Relaxed structures: Ca2Zn4AlGe3

In Ca2Zn4AlGe3, one Zn atom in 16 (site 3 of 3) was replaced by Ni, Ag or Cd. All runs used one cell of 40 atoms, in which the atoms and the lattice relaxed.

Ca2Zn4AlGe3 (P-4m2), relaxed in r2SCAN:
{"group": "P-4m2", "cell": {"a": 4.173, "c": 10.843}, "sites": [["Al", "1c", 0.5, 0.5, 0.5], ["Ca", "2g", 0, 0.5, 0.2441], ["Ge", "1d", 0, 0, 0.5], ["Ge", "2g", 0, 0.5, 0.8635], ["Zn", "1a", 0, 0, 0], ["Zn", "1b", 0.5, 0.5, 0], ["Zn", "2g", 0, 0.5, 0.6394]]}

Ca2Zn4AlGe3 (P-4m2), relaxed in PBEsol:
{"group": "P-4m2", "cell": {"a": 4.145, "c": 10.793}, "sites": [["Al", "1c", 0.5, 0.5, 0.5], ["Ca", "2g", 0, 0.5, 0.2438], ["Ge", "1d", 0, 0, 0.5], ["Ge", "2g", 0, 0.5, 0.8635], ["Zn", "1a", 0, 0, 0], ["Zn", "1b", 0.5, 0.5, 0], ["Zn", "2g", 0, 0.5, 0.6398]]}

Ca2Zn4AlGe3 (P-4m2), relaxed in HSE06:
{"group": "P-4m2", "cell": {"a": 4.202, "c": 10.961}, "sites": [["Al", "1c", 0.5, 0.5, 0.5], ["Ca", "2g", 0, 0.5, 0.2445], ["Ge", "1d", 0, 0, 0.5], ["Ge", "2g", 0, 0.5, 0.8633], ["Zn", "1a", 0, 0, 0], ["Zn", "1b", 0.5, 0.5, 0], ["Zn", "2g", 0, 0.5, 0.6398]]}

Ni substituting for Zn (site 3 of 3) in Ca2Zn4AlGe3 (P-4m2), 1 in 16, relaxed in r2SCAN:
40
Lattice="0 8.2638 0 -8.2743 0 0 4.1371 4.1319 10.8912" pbc="T T T"
Zn -6.202 2.066 0.005
Zn -2.072 2.066 0.005
Zn 0 4.136 0.005
Zn 0 8.259 0.005
Ge -6.198 4.139 1.491
Ge -2.076 4.139 1.491
Ge -6.198 8.257 1.491
Ge -2.076 8.257 1.491
Ca -4.137 2.066 2.689
Ca 0 2.066 2.673
Ca -4.137 6.198 2.676
Ca 0 6.198 2.671
Zn -6.224 4.116 3.929
Zn -2.05 4.116 3.929
Zn -6.224 8.279 3.929
Zn -2.05 8.279 3.929
Al -2.064 6.198 5.443
Al 2.064 6.198 5.443
Ge 0 4.049 5.522
Ge -4.137 4.132 5.451
Ge -4.137 8.264 5.451
Ge 0 8.346 5.522
Al -1.97 10.33 5.524
Al 1.97 10.33 5.524
Ni 0 10.33 6.885
Zn -4.137 6.198 6.979
Zn 0 6.198 6.967
Zn -4.137 10.33 6.955
Ca -2.04 4.107 8.212
Ca 2.04 4.107 8.212
Ca -2.04 8.288 8.212
Ca 2.04 8.288 8.212
Ge 0 10.33 9.247
Ge -4.137 6.198 9.4
Ge 0 6.198 9.405
Ge -4.137 10.33 9.398
Zn 0 8.312 10.868
Zn -2.022 10.33 10.858
Zn 2.022 10.33 10.858
Zn 0 12.348 10.868

Ni substituting for Zn (site 3 of 3) in Ca2Zn4AlGe3 (P-4m2), 1 in 16, relaxed in PBEsol:
40
Lattice="0 8.2102 0 -8.2166 0 0 4.1083 4.1051 10.845" pbc="T T T"
Zn -6.16 2.053 0.008
Zn -2.056 2.053 0.008
Zn 0 4.108 0.006
Zn 0 8.207 0.006
Ge -6.153 4.114 1.485
Ge -2.063 4.114 1.485
Ge -6.153 8.201 1.485
Ge -2.063 8.201 1.485
Ca -4.108 2.053 2.669
Ca 0 2.053 2.658
Ca -4.108 6.158 2.662
Ca 0 6.158 2.655
Zn -6.183 4.087 3.906
Zn -2.034 4.087 3.906
Zn -6.183 8.228 3.906
Zn -2.034 8.228 3.906
Ge -4.108 4.101 5.426
Al -2.047 6.158 5.419
Al 2.047 6.158 5.419
Ge -4.108 8.215 5.426
Ge 0 4.029 5.502
Ge 0 8.286 5.502
Al -1.971 10.263 5.503
Al 1.971 10.263 5.503
Zn 0 6.158 6.947
Zn -4.108 10.263 6.939
Ni 0 10.263 6.857
Zn -4.108 6.158 6.95
Ca -2.028 4.084 8.184
Ca 2.028 4.084 8.184
Ca -2.028 8.232 8.184
Ca 2.028 8.232 8.184
Ge 0 10.263 9.195
Ge -4.108 6.158 9.359
Ge 0 6.158 9.367
Ge -4.108 10.263 9.362
Zn 0 8.262 10.815
Zn -2.004 10.263 10.809
Zn 2.004 10.263 10.809
Zn 0 12.264 10.815

Ni substituting for Zn (site 3 of 3) in Ca2Zn4AlGe3 (P-4m2), 1 in 16, relaxed in HSE06:
40
Lattice="0 8.3056 0 -8.3252 0 0 4.1626 4.1528 11.0179" pbc="T T T"
Zn -6.238 2.076 0.001
Zn -2.087 2.076 0.001
Zn 0 4.16 0.003
Zn 0 8.298 0.003
Ge -6.237 4.159 1.512
Ge -2.088 4.159 1.512
Ge -6.237 8.299 1.512
Ge -2.088 8.299 1.512
Ca -4.163 2.076 2.718
Ca 0 2.076 2.686
Ca -4.163 6.229 2.713
Ca 0 6.229 2.701
Zn -6.268 4.128 3.969
Zn -2.057 4.128 3.969
Zn -6.268 8.331 3.969
Zn -2.057 8.331 3.969
Ge -4.163 4.155 5.511
Al -2.08 6.229 5.505
Al 2.08 6.229 5.505
Ge -4.163 8.303 5.511
Ge 0 4.067 5.591
Ge 0 8.391 5.591
Al -1.965 10.382 5.606
Al 1.965 10.382 5.606
Zn -4.163 10.382 7.037
Ni 0 10.382 6.974
Zn -4.163 6.229 7.069
Zn 0 6.229 7.054
Ca -2.046 4.122 8.303
Ca 2.046 4.122 8.303
Ca -2.046 8.336 8.303
Ca 2.046 8.336 8.303
Ge 0 10.382 9.355
Ge -4.163 6.229 9.506
Ge 0 6.229 9.509
Ge -4.163 10.382 9.501
Zn 0 8.354 10.997
Zn -2.035 10.382 10.984
Zn 2.035 10.382 10.984
Zn 0 12.41 10.997

Ag substituting for Zn (site 3 of 3) in Ca2Zn4AlGe3 (P-4m2), 1 in 16, relaxed in r2SCAN:
40
Lattice="0 8.3268 0 -8.3115 0 0 4.1557 4.1634 10.9476" pbc="T T T"
Zn 0 0.004 0.004
Zn -6.236 2.082 0.004
Zn -2.075 2.082 0.004
Zn -4.156 4.163 0.013
Zn 0 4.16 0.004
Zn -6.236 6.245 0.016
Zn -2.076 6.245 0.016
Zn -4.156 8.327 0.013
Ge -6.236 4.16 1.497
Ge -2.075 4.16 1.497
Ge -6.236 8.33 1.497
Ge -2.075 8.33 1.497
Ca -4.156 6.245 2.634
Ca -4.156 2.082 2.662
Ca 0 2.082 2.701
Ca 0 6.245 2.666
Zn -6.226 4.166 3.93
Zn -2.086 4.166 3.93
Zn -6.226 8.325 3.93
Zn -2.086 8.325 3.93
Ge 0 4.222 5.427
Ge 0 8.269 5.427
Al -6.207 2.082 5.454
Al -2.105 2.082 5.454
Ge -4.156 4.158 5.475
Al -2.074 6.245 5.465
Al 2.074 6.245 5.465
Ge -4.156 8.332 5.475
Zn -4.156 6.245 7.004
Zn 0 6.245 7.011
Zn -4.156 10.409 7.016
Ag 0 10.409 6.98
Ca -2.07 4.157 8.3
Ca 2.07 4.157 8.3
Ca -2.07 8.333 8.3
Ca 2.07 8.333 8.3
Ge -4.156 6.245 9.449
Ge 0 6.245 9.454
Ge -4.156 10.409 9.461
Ge 0 10.409 9.504

Ag substituting for Zn (site 3 of 3) in Ca2Zn4AlGe3 (P-4m2), 1 in 16, relaxed in PBEsol:
40
Lattice="0 8.2687 0 -8.257 0 0 4.1285 4.1343 10.9005" pbc="T T T"
Zn 0 0.003 0.005
Zn -6.194 2.067 0.004
Zn -2.063 2.067 0.004
Zn -4.129 4.132 0.012
Zn 0 4.131 0.005
Zn -6.196 6.202 0.014
Zn -2.061 6.202 0.014
Zn -4.129 8.271 0.012
Ge -6.195 4.131 1.492
Ge -2.062 4.131 1.492
Ge -6.195 8.272 1.492
Ge -2.062 8.272 1.492
Ca -4.129 6.202 2.62
Ca -4.129 2.067 2.651
Ca 0 2.067 2.689
Ca 0 6.202 2.655
Zn -6.184 4.138 3.91
Zn -2.073 4.138 3.91
Zn -6.184 8.265 3.91
Zn -2.073 8.265 3.91
Al -6.172 2.067 5.431
Al -2.085 2.067 5.431
Ge 0 4.184 5.406
Al -2.061 6.202 5.441
Al 2.061 6.202 5.441
Ge 0 8.219 5.406
Ge -4.129 4.128 5.451
Ge -4.129 8.275 5.451
Zn -4.129 6.202 6.979
Zn 0 6.202 6.982
Zn -4.129 10.336 6.988
Ag 0 10.336 6.96
Ca -2.058 4.13 8.264
Ca 2.058 4.13 8.264
Ca -2.058 8.273 8.264
Ca 2.058 8.273 8.264
Ge -4.129 6.202 9.408
Ge 0 6.202 9.41
Ge -4.129 10.336 9.416
Ge 0 10.336 9.457

Ag substituting for Zn (site 3 of 3) in Ca2Zn4AlGe3 (P-4m2), 1 in 16, relaxed in HSE06:
40
Lattice="0 8.3809 0 -8.3597 0 0 4.1799 4.1905 11.0714" pbc="T T T"
Zn 0 0.004 0
Zn -6.273 2.095 0.002
Zn -2.087 2.095 0.002
Zn -4.18 4.193 0.015
Zn 0 4.187 0
Zn -6.27 6.286 0.016
Zn -2.089 6.286 0.016
Zn -4.18 8.378 0.015
Ge -6.274 4.186 1.518
Ge -2.086 4.186 1.518
Ge -6.274 8.385 1.518
Ge -2.086 8.385 1.518
Ca -4.18 2.095 2.697
Ca 0 2.095 2.729
Ca -4.18 6.286 2.669
Ca 0 6.286 2.698
Zn -6.265 4.191 3.969
Zn -2.095 4.191 3.969
Zn -6.265 8.381 3.969
Zn -2.095 8.381 3.969
Al -6.255 2.095 5.52
Al -2.105 2.095 5.52
Ge -4.18 4.181 5.534
Ge 0 4.245 5.499
Al -2.079 6.286 5.522
Al 2.079 6.286 5.522
Ge 0 8.326 5.499
Ge -4.18 8.391 5.534
Zn -4.18 6.286 7.083
Zn 0 6.286 7.101
Zn -4.18 10.476 7.097
Ag 0 10.476 7.073
Ca -2.08 4.181 8.39
Ca 2.08 4.181 8.39
Ca -2.08 8.39 8.39
Ca 2.08 8.39 8.39
Ge -4.18 6.286 9.547
Ge 0 6.286 9.56
Ge -4.18 10.476 9.562
Ge 0 10.476 9.606

Cd substituting for Zn (site 3 of 3) in Ca2Zn4AlGe3 (P-4m2), 1 in 16, relaxed in r2SCAN:
40
Lattice="0 8.3793 0 -8.3745 0 0 4.1872 4.1897 10.9105" pbc="T T T"
Zn -4.187 0.022 0.02
Zn 0 0.006 0.011
Zn -6.286 2.095 0.006
Zn -2.089 2.095 0.006
Zn -4.187 4.168 0.02
Zn 0 4.184 0.011
Zn -6.302 6.285 0.023
Zn -2.072 6.285 0.023
Ge -6.284 4.186 1.489
Ge -2.091 4.186 1.489
Ge -6.284 8.383 1.489
Ge -2.091 8.383 1.489
Ca -4.187 2.095 2.633
Ca -4.187 6.285 2.625
Ca 0 2.095 2.71
Ca 0 6.285 2.656
Zn -6.263 4.203 3.92
Zn -2.111 4.203 3.92
Zn -6.263 8.366 3.92
Zn -2.111 8.366 3.92
Al -6.18 2.095 5.391
Al -2.194 2.095 5.391
Ge 0 4.292 5.375
Ge 0 8.277 5.375
Ge -4.187 4.186 5.454
Al -2.088 6.285 5.452
Al 2.088 6.285 5.452
Ge -4.187 8.383 5.454
Zn -4.187 6.285 6.972
Zn 0 6.285 6.985
Zn -4.187 10.474 7.004
Cd 0 10.474 6.959
Ca -2.111 4.209 8.279
Ca 2.111 4.209 8.279
Ca -2.111 8.36 8.279
Ca 2.111 8.36 8.279
Ge -4.187 6.285 9.423
Ge 0 6.285 9.423
Ge -4.187 10.474 9.435
Ge 0 10.474 9.527

Cd substituting for Zn (site 3 of 3) in Ca2Zn4AlGe3 (P-4m2), 1 in 16, relaxed in PBEsol:
40
Lattice="0 8.3215 0 -8.3137 0 0 4.1569 4.1608 10.8611" pbc="T T T"
Zn -4.157 0.025 0.019
Zn 0 0.004 0.01
Zn -6.238 2.08 0.006
Zn -2.076 2.08 0.006
Zn -4.157 4.136 0.019
Zn 0 4.156 0.01
Zn -6.26 6.241 0.024
Zn -2.054 6.241 0.024
Ge -6.239 4.157 1.483
Ge -2.075 4.157 1.483
Ge -6.239 8.325 1.483
Ge -2.075 8.325 1.483
Ca -4.157 2.08 2.621
Ca -4.157 6.241 2.606
Ca 0 6.241 2.64
Ca 0 2.08 2.692
Zn -6.215 4.177 3.897
Zn -2.098 4.177 3.897
Zn -6.215 8.305 3.897
Zn -2.098 8.305 3.897
Ge 0 4.256 5.348
Ge 0 8.226 5.348
Al -6.147 2.08 5.362
Al -2.167 2.08 5.362
Ge -4.157 4.16 5.433
Al -2.077 6.241 5.429
Al 2.077 6.241 5.429
Ge -4.157 8.322 5.433
Cd 0 10.402 6.937
Zn -4.157 6.241 6.951
Zn 0 6.241 6.956
Zn -4.157 10.402 6.971
Ca -2.096 4.18 8.247
Ca 2.096 4.18 8.247
Ca -2.096 8.303 8.247
Ca 2.096 8.303 8.247
Ge -4.157 6.241 9.383
Ge 0 6.241 9.377
Ge -4.157 10.402 9.387
Ge 0 10.402 9.485

Cd substituting for Zn (site 3 of 3) in Ca2Zn4AlGe3 (P-4m2), 1 in 16, relaxed in HSE06:
40
Lattice="0 8.4423 0 -8.4301 0 0 4.2151 4.2212 11.0222" pbc="T T T"
Zn -4.215 0.016 0.017
Zn 0 0.006 0.012
Zn -6.328 2.111 0.007
Zn -2.102 2.111 0.007
Zn -4.215 4.205 0.017
Zn 0 4.215 0.012
Zn -6.338 6.332 0.022
Zn -2.092 6.332 0.022
Ge -6.325 4.218 1.507
Ge -2.106 4.218 1.507
Ge -6.325 8.445 1.507
Ge -2.106 8.445 1.507
Ca -4.215 2.111 2.661
Ca 0 2.111 2.74
Ca -4.215 6.332 2.656
Ca 0 6.332 2.683
Zn -6.305 4.236 3.955
Zn -2.126 4.236 3.955
Zn -6.305 8.428 3.955
Zn -2.126 8.428 3.955
Al -6.221 2.111 5.447
Al -2.209 2.111 5.447
Ge 0 4.323 5.436
Ge 0 8.34 5.436
Ge -4.215 4.214 5.512
Al -2.099 6.332 5.507
Al 2.099 6.332 5.507
Ge -4.215 8.45 5.512
Zn -4.215 6.332 7.046
Cd 0 10.553 7.026
Zn 0 6.332 7.066
Zn -4.215 10.553 7.086
Ca -2.125 4.24 8.363
Ca 2.125 4.24 8.363
Ca -2.125 8.424 8.363
Ca 2.125 8.424 8.363
Ge -4.215 6.332 9.517
Ge 0 6.332 9.519
Ge -4.215 10.553 9.532
Ge 0 10.553 9.606
